Crystal record: Ca2SiSe5 (Cm)

Ca2SiSe5 was modelled from Ba2SiSe5 (Cm) by replacing Ba by Ca.

We optimised the atoms and lattice with plane-wave PBEsol in our DFT code, keeping the symmetry. For comparison we relaxed it with the hybrid HSE06 (VASP) and the machine-learned potential SevenNet-l3i5.

Computing times, on virtual CPUs of a shared AMD EPYC server
Method | k-points | One run
PBEsol (our DFT code) | 5×5×5 | 55 s on 1 CPU
r2SCAN (our DFT code) | 5×5×5 | 56 s on 1 CPU
MS-B86bl (VASP) | 5×5×5 | not given
HISS (our DFT code) | 3×3×3 | 1.7 min on 1 CPU
HSE06 (VASP) | 3×3×3 | not given
HSE06 (our DFT code) | 3×3×3 | 74 s on 1 CPU
SevenNet-l3i5 | n/a | under 1 s on 1 CPU
One run is the wall time to compute the 8-atom cell from scratch, at fixed geometry with those k-points, plus any analysis of its bands, orbitals and charges, which differs between methods. Semilocal runs correct the energies, forces and stresses of HISS (our DFT code), HSE06 (VASP) and HSE06 (our DFT code) for a coarse k-mesh, and a single run's time leaves them out.

The cell's proportions changed by 49% as it relaxed. The HSE06 k-mesh is coarse, which can put its gap about 0.05 eV off.

data_Ca2SiSe5
_symmetry_space_group_name_H-M 'Cm'
_symmetry_Int_Tables_number 8
_cell_length_a 8.086
_cell_length_b 9.896
_cell_length_c 5.462
_cell_angle_alpha 90
_cell_angle_beta 111.23
_cell_angle_gamma 90
loop_
_atom_site_label
_atom_site_fract_x
_atom_site_fract_y
_atom_site_fract_z
Si1 0.4387 0 0.3377
Se1 0.2611 0 0.9136
Se2 0.7441 0 0.3829
Se3 0.797 0 0.9754
Se4 0.4097 0.2077 0.4843
Ca1 0.0678 0.2426 0.0607

Ca has 8 Se at 2.91 to 3.44 Å; Si has 4 Se at 2.24 to 2.39 Å.

At 0 K, PBEsol finds no imaginary vibration at the zone centre, though SevenNet-l3i5 finds it unstable, with imaginary vibration in a supercell of 64 atoms (down to 29i cm⁻¹).

Property | PBEsol | HSE06 | SevenNet-l3i5
Band gap (eV) | 0.25 | 1.45 | n/a
Formation energy (eV/atom) | −1.058 | −1.165 | −1.066
Volume per atom (Å³) | 25.46 | 26.72 | 26.94
Bulk modulus (GPa) | 36 | n/a | 16

The hybrid HISS in our DFT code disagrees on the band gap, giving 1.85 eV.